Relaxed structures: TaMoS4

The amount of As in TaMoS4 was varied, by putting it in place of one S atom (next to 3 Ta) in cells of 24 and 6 atoms. In each cell the atoms and the lattice relaxed.

As substituting for S (next to 3 Ta) in TaMoS4 (P-6m2), 6.25% As, relaxed in PBE+D3(BJ) (VASP):
{"group": "P3m1", "cell": {"a": 6.437, "c": 12.108}, "sites": [["As", "1a", 0, 0, 0.1539], ["Mo", "1a", 0, 0, 0.5009], ["Mo", "3d", 0.5001, 0.0002, 0.5005], ["S", "1a", 0, 0, 0.8634], ["S", "1c", "2/3", "1/3", 0.373], ["S", "1c", "2/3", "1/3", 0.6278], ["S", "3d", 0.0006, 0.5003, 0.1293], ["S", "3d", 0.0022, 0.5011, 0.8664], ["S", "3d", 0.1664, 0.3329, 0.3734], ["S", "3d", 0.1668, 0.3336, 0.6279], ["Ta", "1c", "2/3", "1/3", 0.9993], ["Ta", "3d", 0.1636, 0.3272, 0.9964]]}

As substituting for S (next to 3 Ta) in TaMoS4 (P-6m2), 25% As, relaxed in PBE+D3(BJ) (VASP):
6
Lattice="1.567 -2.7141 0 1.567 2.7141 0 0 0 12.7097" pbc="T T T"
As 1.567 0.905 1.878
S 1.567 -0.905 4.854
Mo 1.567 0.905 6.426
S 1.567 -0.905 7.995
S 1.567 0.905 10.857
Ta 1.567 -0.905 12.474
